Relaxed structures: MgZnO2

Biaxial strain was applied to MgZnO2 in the (0001) plane. Positive strain is tensile. Indices refer to the conventional cell of the ordered crystal (R-3m). On the cubic axes of the simpler crystal in which Mg and Zn aren't told apart, (0001) is of the type {111}. The atoms and the rest of the lattice relaxed, so that the only stress is the imposed one.

MgZnO2 (R-3m), -2% biaxial strain in the (0001) plane, relaxed in PBE (VASP):
{"group": "R-3m", "cell": {"a": 2.977, "c": 30.067}, "sites": [["Mg", "6c", 0, 0, 0.3743], ["O", "3a", 0, 0, 0], ["O", "3b", 0, 0, 0.5], ["O", "6c", 0, 0, 0.2525], ["Zn", "6c", 0, 0, 0.124]]}

MgZnO2 (R-3m), -1% biaxial strain in the (0001) plane, relaxed in PBE (VASP):
{"group": "R-3m", "cell": {"a": 3.007, "c": 29.895}, "sites": [["Mg", "6c", 0, 0, 0.3744], ["O", "3a", 0, 0, 0], ["O", "3b", 0, 0, 0.5], ["O", "6c", 0, 0, 0.2523], ["Zn", "6c", 0, 0, 0.1241]]}

MgZnO2 (R-3m), +1% biaxial strain in the (0001) plane, relaxed in PBE (VASP):
{"group": "R-3m", "cell": {"a": 3.068, "c": 29.554}, "sites": [["Mg", "6c", 0, 0, 0.3746], ["O", "3a", 0, 0, 0], ["O", "3b", 0, 0, 0.5], ["O", "6c", 0, 0, 0.252], ["Zn", "6c", 0, 0, 0.1243]]}

MgZnO2 (R-3m), +2% biaxial strain in the (0001) plane, relaxed in PBE (VASP):
{"group": "R-3m", "cell": {"a": 3.098, "c": 29.385}, "sites": [["Mg", "6c", 0, 0, 0.3747], ["O", "3a", 0, 0, 0], ["O", "3b", 0, 0, 0.5], ["O", "6c", 0, 0, 0.2519], ["Zn", "6c", 0, 0, 0.1244]]}

MgZnO2 (R-3m), +2% biaxial strain in the (0001) plane, other dimensions held, relaxed in PBE (VASP):
{"group": "R-3m", "cell": {"a": 3.098, "c": 29.728}, "sites": [["Mg", "6c", 0, 0, 0.3746], ["O", "3a", 0, 0, 0], ["O", "3b", 0, 0, 0.5], ["O", "6c", 0, 0, 0.2519], ["Zn", "6c", 0, 0, 0.1244]]}
